Relaxed structures: Ge3Si3C4

In Ge3Si3C4, every Si atom was replaced by Sn or Pb. Each began in the structure of Ge3Si3C4, and the atoms and the lattice relaxed within its symmetry.

Ge3Si3C4 (R3m), unstable to distortion according to a learned potential, relaxed in PBEsol (VASP):
{"group": "R3m", "cell": {"a": 2.908, "c": 52.476}, "sites": [["C", "3a", 0, 0, 0.2944], ["C", "3a", 0, 0, 0.5696], ["C", "3a", 0, 0, 0.681], ["C", "3a", 0, 0, 0.9519], ["Ge", "3a", 0, 0, 0.1506], ["Ge", "3a", 0, 0, 0.3325], ["Ge", "3a", 0, 0, 0.7189], ["Si", "3a", 0, 0, 0.1021], ["Si", "3a", 0, 0, 0.5335], ["Si", "3a", 0, 0, 0.9156]]}

Ge3Sn3C4 (R3m), unstable to distortion according to a learned potential, relaxed in PBEsol (VASP):
{"group": "R3m", "cell": {"a": 3.115, "c": 57.603}, "sites": [["C", "3a", 0, 0, 0.2997], ["C", "3a", 0, 0, 0.5689], ["C", "3a", 0, 0, 0.6793], ["C", "3a", 0, 0, 0.958], ["Ge", "3a", 0, 0, 0.1473], ["Ge", "3a", 0, 0, 0.3343], ["Ge", "3a", 0, 0, 0.7141], ["Sn", "3a", 0, 0, 0.0977], ["Sn", "3a", 0, 0, 0.531], ["Sn", "3a", 0, 0, 0.9196]]}

Ge3Pb3C4 (R3m), unstable to distortion according to a learned potential, relaxed in PBEsol (VASP):
{"group": "R3m", "cell": {"a": 3.153, "c": 59.814}, "sites": [["C", "3a", 0, 0, 0.0392], ["C", "3a", 0, 0, 0.3207], ["C", "3a", 0, 0, 0.432], ["C", "3a", 0, 0, 0.6983], ["Ge", "3a", 0, 0, 0.2869], ["Ge", "3a", 0, 0, 0.6648], ["Ge", "3a", 0, 0, 0.8547], ["Pb", "3a", 0, 0, 0.0784], ["Pb", "3a", 0, 0, 0.471], ["Pb", "3a", 0, 0, 0.904]]}
